Relaxed structures: B3PAsSb

Films of B3PAsSb with (010) faces were cut to different thicknesses. Each has the bulk's composition, and bare surfaces. Indices refer to the conventional cell of the ordered crystal (Cm). The in-plane lattice was held at the bulk's, and all atoms relaxed.

The (010) surface of B3PAsSb (Cm), 3.4 Å film, relaxed in r2SCAN (our DFT code):
12
Lattice="10.2885 0.0016 0 -0.0004 4.8658 0 0 0 14.7051" pbc="T T F"
Sb 6.832 1.406 6.076
As 0.06 1.397 6.437
P 3.397 1.41 6.646
B 8.651 2.308 7.041
B 5.024 2.266 7.093
B 1.756 2.164 7.231
B 6.9 4.598 7.474
B 10.168 4.7 7.612
B 3.507 4.74 7.664
P 8.541 3.844 8.059
As 5.204 3.83 8.268
Sb 1.687 3.838 8.629

The (010) surface of B3PAsSb (Cm), 3.4 Å film, relaxed in PBEsol (VASP):
12
Lattice="10.2614 0.0012 0 -0.0006 4.8507 0 0 0 14.7051" pbc="T T F"
Sb 6.813 1.405 6.083
As 0.058 1.397 6.415
P 3.39 1.41 6.632
B 5.008 2.257 7.108
B 8.63 2.298 7.057
B 1.752 2.15 7.226
B 6.883 4.576 7.479
B 3.499 4.722 7.648
B 10.139 4.683 7.597
P 8.521 3.836 8.073
As 5.189 3.823 8.29
Sb 1.682 3.83 8.622

The (010) surface of B3PAsSb (Cm), 5.1 Å film, relaxed in r2SCAN (our DFT code):
18
Lattice="10.2885 0.0016 0 -0.0004 4.8658 0 0 0 16.4102" pbc="T T F"
Sb 6.866 1.203 6.203
As 10.286 1.254 6.318
P 3.429 1.279 6.406
B 1.772 2.135 6.785
B 4.985 2.266 6.871
B 8.684 2.35 6.915
B 10.107 0.192 8.205
B 3.538 0.33 8.205
Sb 1.713 3.837 8.205
As 5.116 3.799 8.205
P 8.591 3.793 8.205
B 6.919 4.804 8.205
B 4.985 2.266 9.539
B 8.684 2.35 9.495
B 1.772 2.135 9.625
P 3.429 1.279 10.004
As 10.286 1.254 10.092
Sb 6.866 1.203 10.208

The (010) surface of B3PAsSb (Cm), 5.1 Å film, relaxed in PBEsol (VASP):
18
Lattice="10.2614 0.0012 0 -0.0006 4.8507 0 0 0 16.4102" pbc="T T F"
Sb 6.846 1.189 6.271
As 0.013 1.252 6.308
P 3.4 1.296 6.386
B 1.766 2.136 6.849
B 4.945 2.197 6.98
B 8.684 2.288 7.004
B 10.046 0.248 8.205
B 3.566 0.421 8.205
As 5.085 3.805 8.205
P 8.586 3.784 8.205
Sb 1.715 3.883 8.205
B 6.911 4.745 8.205
B 4.945 2.197 9.43
B 8.684 2.288 9.407
B 1.766 2.136 9.561
P 3.4 1.296 10.024
Sb 6.846 1.189 10.139
As 0.013 1.252 10.102

The (010) surface of B3PAsSb (Cm), 6.8 Å film, relaxed in r2SCAN (our DFT code):
24
Lattice="10.2885 0.0016 0 -0.0004 4.8658 0 0 0 18.1153" pbc="T T F"
Sb 6.868 1.21 6.203
As 10.276 1.234 6.349
P 3.433 1.24 6.456
B 1.77 2.108 6.803
B 4.982 2.252 6.897
B 8.686 2.342 6.955
B 10.12 0.114 8.176
B 3.536 0.226 8.193
Sb 1.717 3.771 8.177
As 5.12 3.757 8.215
P 8.591 3.761 8.241
B 6.917 4.758 8.155
P 3.447 1.327 9.874
Sb 6.861 1.339 9.938
As 10.264 1.325 9.9
B 4.976 2.547 9.939
B 8.68 2.66 9.922
B 1.773 2.325 9.96
B 10.126 4.686 11.218
B 3.541 4.774 11.161
B 6.914 4.541 11.312
P 8.577 3.674 11.659
As 5.132 3.666 11.766
Sb 1.724 3.642 11.913

The (010) surface of B3PAsSb (Cm), 6.8 Å film, relaxed in PBEsol (VASP):
24
Lattice="10.2614 0.0012 0 -0.0006 4.8507 0 0 0 18.1153" pbc="T T F"
Sb 6.854 1.187 6.234
As 10.243 1.229 6.344
P 3.427 1.234 6.442
B 1.769 2.096 6.803
B 4.967 2.232 6.917
B 8.662 2.328 6.986
B 10.081 0.126 8.172
B 3.537 0.245 8.181
As 5.105 3.748 8.224
Sb 1.712 3.773 8.165
B 6.901 4.736 8.179
P 8.569 3.753 8.259
P 3.439 1.327 9.856
Sb 6.843 1.349 9.95
As 10.236 1.323 9.892
B 1.771 2.31 9.936
B 4.95 2.55 9.943
B 8.668 2.671 9.934
B 3.531 4.753 11.13
B 10.097 4.658 11.198
B 6.899 4.522 11.312
P 8.557 3.66 11.674
As 5.111 3.654 11.772
Sb 1.723 3.612 11.881

The (010) surface of B3PAsSb (Cm), 8.5 Å film, relaxed in r2SCAN (our DFT code):
30
Lattice="10.2885 0.0016 0 -0.0004 4.8658 0 0 0 19.8204" pbc="T T F"
Sb 6.869 1.208 6.16
As 10.274 1.205 6.356
P 3.437 1.203 6.488
B 1.771 2.072 6.816
B 4.984 2.231 6.889
B 8.685 2.319 6.942
B 6.921 4.762 8.119
B 10.108 0.104 8.203
B 3.542 0.212 8.247
As 5.131 3.743 8.2
P 8.582 3.744 8.227
Sb 1.714 3.77 8.154
P 3.458 1.316 9.91
Sb 6.873 1.254 9.91
As 10.245 1.299 9.91
B 1.767 2.305 9.91
B 5.008 2.526 9.91
B 8.656 2.655 9.91
B 10.108 0.104 11.618
B 3.542 0.212 11.573
As 5.131 3.743 11.621
P 8.582 3.744 11.593
Sb 1.714 3.77 11.666
B 6.921 4.762 11.701
B 4.984 2.231 12.931
B 8.685 2.319 12.879
B 1.771 2.072 13.004
P 3.437 1.203 13.333
As 10.274 1.205 13.465
Sb 6.869 1.208 13.661

The (010) surface of B3PAsSb (Cm), 8.5 Å film, relaxed in PBEsol (VASP):
30
Lattice="10.2614 0.0012 0 -0.0006 4.8507 0 0 0 19.8204" pbc="T T F"
Sb 6.853 1.194 6.174
As 10.244 1.192 6.355
P 3.429 1.189 6.489
B 1.769 2.053 6.834
B 4.968 2.212 6.907
B 8.664 2.304 6.964
B 6.905 4.744 8.125
B 10.071 0.114 8.207
As 5.117 3.736 8.204
P 8.559 3.735 8.234
Sb 1.708 3.77 8.157
B 3.539 0.227 8.253
P 3.451 1.32 9.91
Sb 6.856 1.253 9.91
As 10.215 1.302 9.91
B 1.764 2.297 9.91
B 4.993 2.523 9.91
B 8.634 2.658 9.91
B 10.071 0.114 11.614
B 3.539 0.227 11.567
As 5.117 3.736 11.617
P 8.559 3.735 11.586
Sb 1.708 3.77 11.664
B 6.905 4.744 11.695
B 4.968 2.212 12.914
B 8.664 2.304 12.856
B 1.769 2.053 12.987
P 3.429 1.189 13.331
As 10.244 1.192 13.466
Sb 6.853 1.194 13.646
